Crystal record: GdRh5Ga (R-3)

The starting structure is that of CePt5Sb (R-3), with Ce replaced by Gd, Pt replaced by Rh, and Sb replaced by Ga.

VASP relaxed the atoms and the lattice in PBE+U, with PBE PAW potentials (Ga_d, Rh_pv, Gd), a 520 eV cutoff, Gaussian smearing of 0.1 eV, U = 6 eV on Gd f and 6×6×6 k-points along the computed cell's own vectors. The spins are collinear and spin–orbit coupling is left out, so no moment has an orbital part. An atom's moment is the part within a sphere round it, so the atoms' moments needn't add up to the cell's. In a test, a search of spin orders like the one below ended with antiparallel spins for three in four known antiferromagnets, and with parallel ones for seven in eight ferromagnets.

Computing times, on virtual CPUs of a shared Intel Xeon server
Method | k-points | Work | Runs | Total CPU time
PBE+U (VASP) | 6×6×6 | 1 cell of 14 atoms, relaxed | 7 | 220 h
A total includes any relaxation, mostly from another method's geometry, and further runs for band edges, spin states, other properties or references, whose cells and meshes can differ.

The PBE+U formation energy is against the pure elements, each relaxed by the same method, and has no fitted corrections. In a test on known compounds, such values lay typically 0.05 eV per atom from measured enthalpies, and over 0.18 in one case of ten. It doesn't show whether the crystal is stable against other compounds.

The crystal is trigonal, R-3 (No. 148, hexagonal axes), with a = 5.141 Å, c = 30.598 Å. These and the sites are of the conventional cell, and the computed one has 14 atoms.

Element | Site | Position | Spin moment in PBE+U (μB)
Ga | 6c | 0, 0, 0.1088 | 0.00
Rh | 18f | 0.0009, 0.4554, 0.0718 | −0.02
Rh | 6c | 0, 0, 0.1895 | −0.04
Rh | 6c | 0, 0, 0.3339 | −0.01
Gd | 3b | 0, 0, 1/2 | 6.90
Gd | 3a | 0, 0, 0 | 6.89

Net spin moment of the 14-atom cell: PBE+U gives 14.13 μB
Formation energy: PBE+U gives −0.384 eV/atom
Volume: PBE+U gives 16.67 Å³ per atom

In PBE+U the state given has parallel spins, and no gap or one of under 0.1 eV. Its spins started with sizes of 7 μB on Gd. The crystal was first relaxed from a start with parallel spins, and one other pattern of signs was then tried at that geometry. The first state is the one given. The other had antiparallel spins that cancel, and lay 1 meV per atom of Gd above it. So small a difference leaves the true order open. The relaxation kept the symmetry of the atoms and their starting spins. Any distortions of under 0.02 Å were then averaged out.